Relaxed structures: PtCd2

In PtCd2, a fraction x of the Pt atoms was replaced by Cu. Every composition used one cell of 12 atoms with 4 of these sites, and the atoms and the lattice relaxed.

PtCd2 (Fm-3m), relaxed in LDA (VASP):
{"group": "Fm-3m", "cell": {"a": 6.281}, "sites": [["Cd", "8c", 0.25, 0.25, 0.25], ["Pt", "4a", 0, 0, 0]]}

PtCd2 (Fm-3m), relaxed in r2SCAN-L (VASP):
{"group": "Fm-3m", "cell": {"a": 6.445}, "sites": [["Cd", "8c", 0.25, 0.25, 0.25], ["Pt", "4a", 0, 0, 0]]}

PtCd2 (Fm-3m), relaxed in r2SCAN+SOC (our DFT code):
{"group": "Fm-3m", "cell": {"a": 6.374}, "sites": [["Cd", "8c", 0.25, 0.25, 0.25], ["Pt", "4a", 0, 0, 0]]}

PtCd2 (Fm-3m), relaxed in HISS (our DFT code):
{"group": "Fm-3m", "cell": {"a": 6.392}, "sites": [["Cd", "8c", 0.25, 0.25, 0.25], ["Pt", "4a", 0, 0, 0]]}

CuPt3Cd8 (Pm-3m), relaxed in PBEsol (our DFT code):
{"group": "Pm-3m", "cell": {"a": 6.29}, "sites": [["Cd", "8g", 0.2464, 0.2464, 0.2464], ["Cu", "1a", 0, 0, 0], ["Pt", "3c", 0, 0.5, 0.5]]}

CuPt3Cd8 (Pm-3m), relaxed in r2SCAN-L (VASP):
{"group": "Pm-3m", "cell": {"a": 6.408}, "sites": [["Cd", "8g", 0.2467, 0.2467, 0.2467], ["Cu", "1a", 0, 0, 0], ["Pt", "3c", 0, 0.5, 0.5]]}

CuPt3Cd8 (Pm-3m), relaxed in HSE06 (our DFT code):
{"group": "Pm-3m", "cell": {"a": 6.388}, "sites": [["Cd", "8g", 0.2487, 0.2487, 0.2487], ["Cu", "1a", 0, 0, 0], ["Pt", "3c", 0, 0.5, 0.5]]}

CuPt3Cd8 (Pm-3m), relaxed in HISS (our DFT code):
{"group": "Pm-3m", "cell": {"a": 6.372}, "sites": [["Cd", "8g", 0.2487, 0.2487, 0.2487], ["Cu", "1a", 0, 0, 0], ["Pt", "3c", 0, 0.5, 0.5]]}

CuPtCd4 (P4/mmm), relaxed in r2SCAN (our DFT code):
{"group": "P4/mmm", "cell": {"a": 4.452, "c": 6.318}, "sites": [["Cd", "4i", 0, 0.5, 0.2439], ["Cu", "1a", 0, 0, 0], ["Pt", "1d", 0.5, 0.5, 0.5]]}

CuPtCd4 (P4/mmm), relaxed in PBEsol (our DFT code):
{"group": "P4/mmm", "cell": {"a": 4.414, "c": 6.265}, "sites": [["Cd", "4i", 0, 0.5, 0.2434], ["Cu", "1a", 0, 0, 0], ["Pt", "1d", 0.5, 0.5, 0.5]]}

CuPtCd4 (P4/mmm), relaxed in LDA (VASP):
{"group": "P4/mmm", "cell": {"a": 4.369, "c": 6.215}, "sites": [["Cd", "4i", 0, 0.5, 0.2417], ["Cu", "1a", 0, 0, 0], ["Pt", "1d", 0.5, 0.5, 0.5]]}

CuPtCd4 (P4/mmm), relaxed in r2SCAN-L (VASP):
{"group": "P4/mmm", "cell": {"a": 4.493, "c": 6.389}, "sites": [["Cd", "4i", 0, 0.5, 0.2438], ["Cu", "1a", 0, 0, 0], ["Pt", "1d", 0.5, 0.5, 0.5]]}

CuPtCd4 (P4/mmm), relaxed in r2SCAN+SOC (our DFT code):
{"group": "P4/mmm", "cell": {"a": 4.452, "c": 6.308}, "sites": [["Cd", "4i", 0, 0.5, 0.2441], ["Cu", "1a", 0, 0, 0], ["Pt", "1d", 0.5, 0.5, 0.5]]}

CuPtCd4 (P4/mmm), relaxed in HSE06 (our DFT code):
{"group": "P4/mmm", "cell": {"a": 4.493, "c": 6.371}, "sites": [["Cd", "4i", 0, 0.5, 0.2476], ["Cu", "1a", 0, 0, 0], ["Pt", "1d", 0.5, 0.5, 0.5]]}

CuPtCd4 (P4/mmm), relaxed in HISS (our DFT code):
{"group": "P4/mmm", "cell": {"a": 4.482, "c": 6.356}, "sites": [["Cd", "4i", 0, 0.5, 0.2476], ["Cu", "1a", 0, 0, 0], ["Pt", "1d", 0.5, 0.5, 0.5]]}

Cu3PtCd8 (Pm-3m), relaxed in PBEsol (our DFT code):
{"group": "Pm-3m", "cell": {"a": 6.204}, "sites": [["Cd", "8g", 0.2464, 0.2464, 0.2464], ["Cu", "3d", 0, 0, 0.5], ["Pt", "1b", 0.5, 0.5, 0.5]]}

Cu3PtCd8 (Pm-3m), relaxed in r2SCAN-L (VASP):
{"group": "Pm-3m", "cell": {"a": 6.322}, "sites": [["Cd", "8g", 0.2467, 0.2467, 0.2467], ["Cu", "3d", 0, 0, 0.5], ["Pt", "1b", 0.5, 0.5, 0.5]]}

Cu3PtCd8 (Pm-3m), relaxed in HSE06 (our DFT code):
{"group": "Pm-3m", "cell": {"a": 6.325}, "sites": [["Cd", "8g", 0.2483, 0.2483, 0.2483], ["Cu", "3d", 0, 0, 0.5], ["Pt", "1b", 0.5, 0.5, 0.5]]}

Cu3PtCd8 (Pm-3m), relaxed in HISS (our DFT code):
{"group": "Pm-3m", "cell": {"a": 6.31}, "sites": [["Cd", "8g", 0.2483, 0.2483, 0.2483], ["Cu", "3d", 0, 0, 0.5], ["Pt", "1b", 0.5, 0.5, 0.5]]}

CuCd2 (Fm-3m), relaxed in r2SCAN (our DFT code):
{"group": "Fm-3m", "cell": {"a": 6.213}, "sites": [["Cd", "8c", 0.25, 0.25, 0.25], ["Cu", "4a", 0, 0, 0]]}

CuCd2 (Fm-3m), relaxed in PBEsol (our DFT code):
{"group": "Fm-3m", "cell": {"a": 6.157}, "sites": [["Cd", "8c", 0.25, 0.25, 0.25], ["Cu", "4a", 0, 0, 0]]}

CuCd2 (Fm-3m), relaxed in LDA (VASP):
{"group": "Fm-3m", "cell": {"a": 6.086}, "sites": [["Cd", "8c", 0.25, 0.25, 0.25], ["Cu", "4a", 0, 0, 0]]}

CuCd2 (Fm-3m), relaxed in r2SCAN-L (VASP):
{"group": "Fm-3m", "cell": {"a": 6.276}, "sites": [["Cd", "8c", 0.25, 0.25, 0.25], ["Cu", "4a", 0, 0, 0]]}

CuCd2 (Fm-3m), relaxed in r2SCAN+SOC (our DFT code):
{"group": "Fm-3m", "cell": {"a": 6.209}, "sites": [["Cd", "8c", 0.25, 0.25, 0.25], ["Cu", "4a", 0, 0, 0]]}

CuCd2 (Fm-3m), relaxed in HSE06 (our DFT code):
{"group": "Fm-3m", "cell": {"a": 6.292}, "sites": [["Cd", "8c", 0.25, 0.25, 0.25], ["Cu", "4a", 0, 0, 0]]}

CuCd2 (Fm-3m), relaxed in HISS (our DFT code):
{"group": "Fm-3m", "cell": {"a": 6.278}, "sites": [["Cd", "8c", 0.25, 0.25, 0.25], ["Cu", "4a", 0, 0, 0]]}
